Relaxed structures: Ga3Al2As5

Films of Ga3Al2As5 with (11-20) faces were cut to different thicknesses. Each has the bulk's composition, and bare surfaces. Indices refer to the conventional cell of the ordered crystal (R3m). On the cubic axes of the simpler crystal in which Al and Ga aren't told apart, (11-20) is of the type {110}. The in-plane lattice was held at the bulk's, and all atoms relaxed.

Ga3Al2As5 (R3m), relaxed in PBE (GPAW):
{"group": "R3m", "cell": {"a": 4.071, "c": 49.807}, "sites": [["Al", "3a", 0, 0, 0.1999], ["Al", "3a", 0, 0, 0.9998], ["As", "3a", 0, 0, 0.0497], ["As", "3a", 0, 0, 0.2498], ["As", "3a", 0, 0, 0.45], ["As", "3a", 0, 0, 0.6503], ["As", "3a", 0, 0, 0.8504], ["Ga", "3a", 0, 0, 0.3999], ["Ga", "3a", 0, 0, 0.6001], ["Ga", "3a", 0, 0, 0.8001]]}

The (11-20) surface of Ga3Al2As5 (R3m), 4.1 Å film, relaxed in PBE (GPAW):
20
Lattice="16.7627 0.0027 0 -0.9882 6.9795 0 0 0 15.0377" pbc="T T F"
As 4.777 6.786 6.24
As 15.63 1.219 6.26
As 8.733 2.607 6.265
As 1.803 4.004 6.252
As 11.673 5.391 6.253
Ga 13.461 0.54 7.238
Ga 6.561 1.928 7.242
Ga 2.603 6.137 7.232
Al -0.337 3.322 7.267
Al 9.532 4.713 7.267
Al 10.026 1.223 7.772
Ga 3.097 2.647 7.804
Ga 12.967 4.03 7.8
Ga 6.067 5.418 7.795
Al -0.831 6.812 7.771
As 2.297 0.514 8.784
As 12.167 1.902 8.786
As 5.271 3.296 8.796
As 15.136 4.709 8.778
As 8.238 6.097 8.773

The (11-20) surface of Ga3Al2As5 (R3m), 6.1 Å film, relaxed in PBE (GPAW):
30
Lattice="16.7627 0.0027 0 -0.9882 6.9795 0 0 0 17.073" pbc="T T F"
As 15.805 1.036 6.28
As 8.9 2.437 6.281
As 1.972 3.81 6.254
As 11.845 5.208 6.259
As 4.952 6.61 6.258
Ga 13.463 0.537 6.879
Ga 6.556 1.944 6.885
Al -0.344 3.327 6.914
Al 9.526 4.726 6.916
Ga 2.605 6.119 6.868
Al 16.578 0.21 8.536
As 2.309 0.491 8.536
Al 9.675 1.611 8.537
As 12.167 1.891 8.536
Ga 2.747 2.982 8.536
As 5.259 3.298 8.536
Ga 12.63 4.374 8.536
As 15.147 4.706 8.536
Ga 5.732 5.782 8.536
As 8.252 6.105 8.537
Ga 13.463 0.537 10.194
Ga 6.556 1.944 10.188
Al -0.344 3.327 10.159
Al 9.526 4.726 10.157
Ga 2.605 6.119 10.205
As 15.805 1.036 10.793
As 8.9 2.437 10.792
As 1.972 3.81 10.819
As 11.845 5.208 10.814
As 4.952 6.61 10.815

The (11-20) surface of Ga3Al2As5 (R3m), 8.1 Å film, relaxed in PBE (GPAW):
40
Lattice="16.7627 0.0027 0 -0.9882 6.9795 0 0 0 19.1083" pbc="T T F"
As 1.976 3.813 6.232
As 11.848 5.21 6.239
As 4.949 6.611 6.23
As 15.798 1.04 6.253
As 8.902 2.438 6.255
Ga 13.501 0.493 6.984
Ga 6.602 1.893 6.985
Al -0.292 3.275 7.024
Al 9.577 4.674 7.027
Ga 2.646 6.077 6.971
Al 16.642 0.128 8.406
Al 9.742 1.526 8.409
Ga 2.839 2.899 8.403
Ga 12.713 4.295 8.408
Ga 5.807 5.699 8.406
As 2.35 0.444 8.592
As 12.211 1.843 8.595
As 5.318 3.244 8.597
As 15.197 4.653 8.601
As 8.295 6.051 8.597
As 15.691 1.164 10.507
As 8.789 2.562 10.511
As 1.856 3.933 10.516
As 11.717 5.332 10.513
As 4.823 6.734 10.511
Ga 13.207 0.806 10.7
Ga 6.301 2.209 10.702
Al 16.148 3.618 10.703
Al 9.248 5.016 10.699
Ga 2.345 6.389 10.705
Al 10.071 1.184 12.082
Ga 3.14 2.587 12.137
Ga 13.007 3.983 12.124
Ga 6.108 5.383 12.123
Al -0.786 6.765 12.085
As 2.47 0.323 12.876
As 12.342 1.72 12.87
As 5.443 3.121 12.878
As 15.304 4.53 12.855
As 8.408 5.928 12.853
